Computed properties of BaBiS3 (Imma)

This crystal was modelled from BaBiO3 (C2/m) by replacing O by S.

Method
Our DFT code relaxed the cell in r2SCAN, with our DFT code's soft PAW datasets, plane waves to 500 eV, Gaussian smearing of 0.1 eV. A copy was also relaxed with the hybrid HSE06 (our DFT code) and PBEsol (our DFT code).

Computing times, on virtual CPUs of a shared AMD EPYC server
Method | k-points | One run
r2SCAN (our DFT code) | 5×5×5 | 58 s on 1 CPU
PBEsol (our DFT code) | 5×5×5 | 53 s on 1 CPU
MS2 (VASP) | 5×5×5 | not given
HSE06 (our DFT code) | 5×5×5 | 66 s on 4 CPUs
One run is the wall time to compute the 10-atom cell from scratch, at fixed geometry with those k-points, plus any analysis of its bands, orbitals and charges, which differs between methods.

A machine-learned potential finds that this structure, once disturbed, distorts and gains at least 38 meV per atom. The formation energy's elemental references include the S8 molecule. HSE06 tends to make a metal's bands too wide and its moments too large, so a GGA is often nearer to measurement. The density of states is a broadened average over interpolated bands, and can be 20% or more from the value at the Fermi level itself.

Properties
Property | Method and value
Formation energy (eV/atom) | r2SCAN gives −1.065, HSE06 gives −0.932, PBEsol gives −0.919
Volume per atom (Å³) | r2SCAN gives 28.24, HSE06 gives 27.87, PBEsol gives 27.50
Density of states at E_F (states/eV per atom) | r2SCAN gives 0.49, HSE06 gives 0.29, PBEsol gives 0.58
Highest phonon at Γ (cm⁻¹) | r2SCAN gives 268, HSE06 gives 270, PBEsol gives 273

It has no band gap in r2SCAN, and the states at the Fermi level are mainly S p. It has none in HSE06 either.

Stability
At 0 K, r2SCAN finds it unstable, with imaginary vibration at the zone centre (down to 48i cm⁻¹).

Structure
The crystal is orthorhombic (Imma). Its primitive cell in POSCAR format:
BaBiS3
1.0
6.3961 -3.6408 -0.0249
6.3961 3.6408 -0.0249
-4.3379 0 6.0809
S Ba Bi
6 2 2
Direct
0.25 0.25 0.1559
0.75 0.75 0.8441
0.8051 0.3051 0.3051
0.1949 0.6949 0.6949
0.6949 0.1949 0.6949
0.3051 0.8051 0.3051
0.25 0.25 0.7361
0.75 0.75 0.2639
0 0 0
0.5 0.5 0.5